Computed properties of HfZrTi2N2 (Pm)

HfZrTi2N2 was modelled from ZrTiN (Pmn21; itself made from Ti2N by substitution) by making a 1 + 1 superlattice of Zr and Hf (100) planes (on the ordered crystal's own axes).

Method
The geometry is from PBE (GPAW, 850 eV cutoff) under symmetry constraints. Single-point runs followed with r2SCAN (VASP). Values from the machine-learned potential PET-MAD-S 1.6 follow a separate relaxation.

Computing times, on virtual CPUs of a shared server
Method | k-points | One run
PBE (GPAW) | 11×7×7 | 3.9 min on 6 CPUs
r2SCAN (VASP) | 11×7×7 | not given
PET-MAD-S 1.6 | n/a | under 1 s on 1 CPU
One run is the wall time to compute the 6-atom cell from scratch, at fixed geometry with those k-points, plus any analysis of its bands, orbitals and charges, which differs between methods.

The density of states is a broadened average over interpolated bands, and can be 20% or more from the value at the Fermi level itself.

Structure
data_HfZrTi2N2
_symmetry_space_group_name_H-M 'Pm'
_symmetry_Int_Tables_number 6
_cell_length_a 5.157
_cell_length_b 3.165
_cell_length_c 5.209
_cell_angle_alpha 90
_cell_angle_beta 90.29
_cell_angle_gamma 90
loop_
_atom_site_label
_atom_site_fract_x
_atom_site_fract_y
_atom_site_fract_z
N1 0.5063 0.5 0.227
N2 0.0027 0 0.7724
Ti1 0.2111 0.5 0.9445
Ti2 0.7098 0 0.056
Hf1 0.7849 0.5 0.5556
Zr1 0.2851 0 0.4445

Properties
Property | PBE | PET-MAD-S 1.6 | r2SCAN
Formation energy (eV/atom) | −1.223 | −1.400 | n/a
Volume per atom (Å³) | 14.17 | 13.95 | n/a
Bulk modulus (GPa) | n/a | 178 | n/a
Density of states within 0.4 eV of E_F (states/eV per atom) | 0.52 | n/a | 0.46

It has no band gap in PBE.

Stability
At 0 K, PET-MAD-S 1.6 finds no imaginary vibration in a supercell of 48 atoms.